Pd4Au (Immm)

This crystal was modelled from Ni4Cu (Immm) by replacing Cu by Au, then replacing Ni by Pd.

PBEsol: plane-wave DFT (our DFT code), gave the structure
HSE06: hybrid DFT (our DFT code), at the PBEsol geometry
MACE-MPA-0: machine-learned potential, relaxed for itself

Computing times, on virtual CPUs of a shared AMD EPYC server
Method | k-points | One run
PBEsol (our DFT code) | 13×13×13 | 83 s on 1 CPU
r2SCAN (VASP) | 13×13×13 | not given
HSE06 (our DFT code) | 12×12×12 | 42 s on 16 CPUs
MACE-MPA-0 | n/a | under 1 s on 1 CPU
PBEsol+DMFT (w2dynamics) | 12×12×12 | not given
One run is the wall time to compute the 5-atom cell from scratch, at fixed geometry with those k-points, plus any analysis of its bands, orbitals and charges, which differs between methods. DMFT's k-points and times are for primitive cells, which can have fewer atoms, and one run covers its bands and all the iterations of its loop.

HSE06 tends to make a metal's bands too wide and its moments too large, so a GGA is often nearer to measurement. The density of states is a broadened average over interpolated bands, and can be 20% or more from the value at the Fermi level itself.

Method | Formation energy (eV/atom) | Volume per atom (Å³) | Bulk modulus (GPa) | Density of states within 0.4 eV of E_F (states/eV per atom)
PBEsol | −0.023 | 15.03 | n/a | 1.54
HSE06 | n/a | n/a | n/a | 1.07
MACE-MPA-0 | −0.028 | 16.05 | 143 | n/a

It has no band gap in PBEsol, and the states at the Fermi level are mainly Pd d. It has none in HSE06 either. The force field EAM disagrees on the bulk modulus, giving 184 GPa. Dynamical mean-field theory (PBEsol+DMFT in w2dynamics; U = 5.1 eV and J = 0.7 eV on Pd d) describes the paramagnet at 600 K. Such results depend on U and J. The paramagnet is a Fermi liquid. It has a mass enhancement of 1.2 and no large unscreened d moment.

At 0 K, MACE-MPA-0 finds no imaginary vibration in a supercell of 40 atoms.

The crystal is orthorhombic (Immm). Its primitive cell in POSCAR format:
Pd4Au
1.0
-2.7776 0 0
0 -3.8946 0
-1.3888 -1.9473 6.9464
Pd Au
4 1
Direct
0.7986 0.7986 0.4029
0.2014 0.2014 0.5971
0.6025 0.6025 0.795
0.3975 0.3975 0.205
0 0 0